Relaxed structures: GaAl6As7

One point defect at a time was put into GaAl6As7: As-on-Al antisite (site 3 of 6); As vacancy (site 3 of 7); As vacancy (site 6 of 7). The perfect cell has 42 atoms. Its lattice was held, and the atoms relaxed.

A neutral As-on-Al antisite (site 3 of 6) in GaAl6As7 (Cm), 42-atom cell, relaxed in PBE (VASP):
42
Lattice="-6.0874 -3.5146 0.0006 -0.0001 -7.0289 0.0003 2.0274 1.1705 23.1511" pbc="T T T"
Al -4.058 -7.029 0.017
Al -6.086 -3.515 0.009
Al -2.028 -3.513 0.009
As -4.062 -7.031 2.489
As -2.031 -3.513 2.483
As 0 -0.002 2.482
Al -2.03 -5.858 3.291
Al -4.06 -2.345 3.303
Al -0.002 -2.343 3.302
As -2.029 -5.858 5.761
As -4.059 -2.344 5.777
As -0.001 -2.343 5.777
Al -2.03 -8.195 6.586
Al -4.054 -4.69 6.586
Al -0.006 -4.689 6.586
As -2.031 -8.191 9.062
As -4.051 -4.692 9.062
As -0.01 -4.692 9.062
Al -4.071 -7.036 9.874
Al -2.031 -3.503 9.874
Al 0.009 -0.007 9.874
As -4.169 -7.093 12.34
As -2.031 -3.389 12.34
As 0.108 -0.064 12.34
As -2.031 -5.858 13.212
Al -4.06 -2.344 13.232
Al -0.001 -2.344 13.232
As -4.058 -2.343 15.714
As 0.001 -2.343 15.714
As -2.028 -5.857 15.832
Ga -4.075 -4.676 16.583
Ga 0.018 -4.676 16.582
Ga -2.029 -1.191 16.583
As -4.067 -4.683 19.065
As 0.006 -4.682 19.064
As -2.031 -1.181 19.065
Al -4.056 -7.027 19.874
Al -0.006 -7.027 19.873
Al -2.03 -3.52 19.873
As -4.057 -7.028 22.348
As -0.003 -7.027 22.348
As -2.029 -3.518 22.348

A neutral As vacancy (site 3 of 7) in GaAl6As7 (Cm), 42-atom cell, relaxed in PBE (VASP):
41
Lattice="-6.0874 -3.5146 0.0006 -0.0001 -7.0289 0.0003 2.0274 1.1705 23.1511" pbc="T T T"
As -4.052 -7.037 2.462
As -2.034 -3.524 2.473
As -0.004 -0.006 2.477
Al -2.038 -5.863 3.326
Al -0.004 -2.352 3.307
Al -4.065 -2.347 3.315
As -4.109 -9.364 5.814
As -2.087 -5.849 5.831
As -0.051 -2.343 5.809
Al -2.081 -8.197 6.661
Al -4.13 -4.672 6.668
Al -0.055 -4.682 6.663
As -2.125 -8.197 9.163
As -0.091 -4.668 9.163
As -4.195 -4.648 9.172
Al -4.143 -6.994 9.979
Al -2.14 -3.526 9.993
Al -0.149 -6.987 10.063
As -4.204 -6.984 12.469
As -2.202 -3.526 12.485
As -0.247 -6.956 12.595
Al -4.22 -9.329 13.265
Al -0.17 -2.335 13.261
Al -2.313 -5.791 13.574
As -3.918 -2.407 15.701
As 0.01 -2.303 15.71
Ga -3.657 -4.97 16.106
Ga -1.99 -7.903 16.416
Ga 0.367 -4.548 16.645
As -3.902 -4.766 18.764
As -1.936 -1.181 18.949
As 0.095 -4.728 19.065
Al 0.149 -0.102 19.728
Al -3.923 -7.016 19.814
Al -1.985 -3.543 19.755
As 0.067 -0.035 22.248
As -4.014 -7.044 22.306
As -1.993 -3.533 22.266
Al -1.972 -5.878 23.106
Al -4.019 -2.369 23.127
Al 0.032 -2.36 23.124

A neutral As vacancy (site 6 of 7) in GaAl6As7 (Cm), 42-atom cell, spin-polarized, relaxed in PBE (VASP):
41
Lattice="-6.0874 -3.5146 0.0006 -0.0001 -7.0289 0.0003 2.0274 1.1705 23.1511" pbc="T T T"
Al -4.063 -7.031 0.083
Al -0.073 -7.028 0.117
Al -2.065 -3.577 0.117
As -4.072 -7.037 2.578
As -0.125 -7.024 2.629
As -2.087 -3.625 2.629
Al -4.116 -9.399 3.331
Al -0.052 -2.379 3.33
Al -2.136 -5.919 3.755
As -4.03 -9.349 5.787
As 0.034 -2.33 5.786
Al -1.991 -7.968 6.399
Al -3.838 -4.769 6.399
Al -0.053 -4.716 6.546
As -1.99 -8.132 8.931
As -3.98 -4.686 8.931
As 0.021 -4.674 9.029
Al -4.005 -6.998 9.83
Al -2.003 -3.469 9.81
Al 0.052 0 9.809
As -4.038 -7.017 12.334
As -2.01 -3.486 12.32
As 0.034 0.002 12.32
Al -4.039 -9.36 13.182
Al -2.002 -5.842 13.157
Al 0.02 -2.332 13.181
As -4.057 -9.368 15.683
As -2.021 -5.853 15.666
As 0.004 -2.343 15.682
Ga -2.027 -8.196 16.536
Ga -4.054 -4.686 16.536
Ga 0 -4.686 16.551
As -2.044 -8.206 19.047
As -4.071 -4.696 19.047
As -0.017 -4.696 19.068
Al -4.072 -7.037 19.896
Al -2.053 -3.517 19.898
Al -0.014 -0.019 19.898
As -4.079 -7.041 22.403
As -2.087 -3.518 22.406
As -0.032 -0.049 22.406
